Mo2IrNi (Pmmm)

The starting structure is a calculated one from the Alexandria database (agm003180889).

Method
We optimised the atoms and lattice with plane-wave r2SCAN in our DFT code, keeping the symmetry. For comparison we relaxed it with PBEsol (our DFT code).

Computing times, on virtual CPUs of a shared AMD EPYC server
Method | k-points | One run
r2SCAN (our DFT code) | 13×9×7 | 33 s on 1 CPU
PBEsol (our DFT code) | 13×9×7 | 26 s on 1 CPU
TM (VASP) | 13×9×7 | not given
r2SCAN+rVV10 (VASP) | 13×9×7 | not given
HSE06 (our DFT code) | 11×7×6 | 65 s on 2 CPUs
RPA@r2SCAN (VASP) | n/a | not given
PBEsol+DMFT (w2dynamics) | 18×12×10 | not given
One run is the wall time to compute the 4-atom cell from scratch, at fixed geometry with those k-points, plus any analysis of its bands, orbitals and charges, which differs between methods. The RPA's time for a cell covers about twenty starts of its program, on the primitive cell and several k-meshes, which count as one run. DMFT's k-points and times are for primitive cells, which can have fewer atoms, and one run covers its bands and all the iterations of its loop.

The properties listed below are for a state with no moment on Ni. The plasma energy is the unscreened one, from the bands' slopes on the Fermi surface, which was sampled on a fine grid of its own, and not on the k-mesh. It is not the plasmon's energy, which is shifted by transitions between bands. Among metals that have been measured, Drude fits to optical data mostly come within 10% of such values for simple and noble metals. They are up to about 40% lower for transition metals and their compounds, and lower still for strongly correlated ones. The mean over directions is a root mean square. Spin-orbit coupling can matter with Ir: in tests on metals with 5d elements, it lowered the plasma energy by 5% typically and 17% at most. The resistivity is only the part that phonons cause in a perfect, ordered crystal, by the Boltzmann equation with harmonic phonons and no thermal expansion. In tests, half of 74 compounds measured 1.1 to 2 times r2SCAN's value, or 1.2 to 2.1 times PBEsol's, in part from their defects. A quarter measured more, carbides often several times as much, and a few about a third less than was computed. Spin-orbit coupling is left out, and can matter with Ir: in tests with Ta, W, Re, Ir and Pt, leaving it out put the resistivity 4 to 36% low. The mean over directions is the inverse of the mean conductivity, and is near a polycrystal's value.

Structure
The crystal is orthorhombic, Pmmm (No. 47), with a = 2.706 Å, b = 3.881 Å, c = 5.300 Å. Its sites are Ni 1f (1/2, 1/2, 0); Mo 2q (0, 0, 0.244); Ir 1h (1/2, 1/2, 1/2).

Stability
At 0 K, r2SCAN finds no imaginary vibration in a supercell of 120 atoms. The RPA's numerical error is about 5 meV per atom in a crystal with a clear gap and 15 in one without, or at times three times that, so it doesn't resolve smaller differences. Its formation energies count from magnetic elements whose own energies can be 0.1 to 0.2 eV per atom off. In RPA@r2SCAN (VASP), at the r2SCAN geometry, this crystal's formation energy from the elements is −0.135 eV/atom.

Properties
Property | r2SCAN | PBEsol
Formation energy (eV/atom) | −0.134 | −0.155
Volume per atom (Å³) | 13.92 | 13.72
Resistivity from phonons at 300 K (mean over directions), in μΩ cm | 17.5 | 16.3
Drude plasma energy (mean over directions), in eV | 5.51 | 5.62

It has no band gap in r2SCAN, and the states at the Fermi level are mainly Mo d and Ni d. It has none in HSE06 either. Dynamical mean-field theory (PBEsol+DMFT in w2dynamics; U = 3.2 eV and J = 0.53 eV on Mo d; U = 8.5 eV and J = 0.93 eV on Ni d) describes the paramagnet at 600 K. Such results depend on U and J. The paramagnet is a Fermi liquid. It has a mass enhancement of 1.2 and no large unscreened d moment.